Relaxed structures: HfSn2GeO8

The amount of Bi in HfSn2GeO8 was varied, by putting it in place of one Sn atom (site 2 of 2) in cells of 36 and 24 atoms. In each cell the atoms and the lattice relaxed.

Bi substituting for Sn (site 2 of 2) in HfSn2GeO8 (Imm2), 16.7% Bi, spin-polarized, relaxed in PBE (VASP):
36
Lattice="6.7718 0 0 0 -6.7598 0 -3.3859 3.3799 -9.5808" pbc="T T T"
O -1.368 -3.38 -9.557
O 1.368 -3.38 -9.557
Ge 3.386 -3.38 -9.531
O 3.386 -2.115 -8.054
O 3.386 2.115 -8.054
Hf 0 -3.38 -7.98
Sn 3.386 0 -8.003
O 0 -1.277 -7.904
O 0 1.277 -7.904
Ge 0 0 -6.478
O -1.342 -3.38 -6.408
O 1.342 -3.38 -6.408
Sn 3.386 -3.38 -6.355
O -2.01 0 -6.405
O 2.01 0 -6.405
O 0 -1.289 -5.018
O 0 1.289 -5.018
Sn 0 -3.38 -4.821
Hf 3.386 0 -4.845
O 3.386 -4.658 -4.667
O 3.386 -2.102 -4.667
O 1.358 -3.38 -3.196
Ge 3.386 -3.38 -3.213
O 5.414 -3.38 -3.196
Bi 0 0 -3.182
O 2.14 0 -3.194
O 4.632 0 -3.194
O 3.386 -4.641 -1.706
O 3.386 -2.119 -1.706
Hf 0 -3.38 -1.58
Sn 3.386 0 -1.563
O 0 -5.449 -1.337
O 0 -1.311 -1.337
O 1.34 -3.38 -0.001
Sn 3.386 -3.38 -0.008
O 5.432 -3.38 -0.001

Bi substituting for Sn (site 2 of 2) in HfSn2GeO8 (Imm2), 25% Bi, relaxed in PBE (VASP):
24
Lattice="0 0 -6.4183 6.7981 0 0 0 -6.7719 0" pbc="T T T"
Sn 3.399 -3.386 -6.406
O 2.025 0 -6.412
O 4.773 0 -6.412
O 0 -5.48 -5.012
O 0 -1.292 -5.012
Sn 0 -3.386 -4.846
Hf 3.399 0 -4.849
O 3.399 -4.663 -4.694
O 3.399 -2.109 -4.694
O 1.358 -3.386 -3.214
Ge 3.399 -3.386 -3.231
O 5.44 -3.386 -3.214
Bi 0 0 -3.198
O 2.146 0 -3.207
O 4.652 0 -3.207
O 3.399 -4.648 -1.71
O 3.399 -2.124 -1.71
Hf 0 -3.386 -1.595
Sn 3.399 0 -1.584
O 0 -5.457 -1.379
O 0 -1.315 -1.379
O 1.352 -3.386 -0.016
O 5.446 -3.386 -0.016
Ge 0 0 -0.019
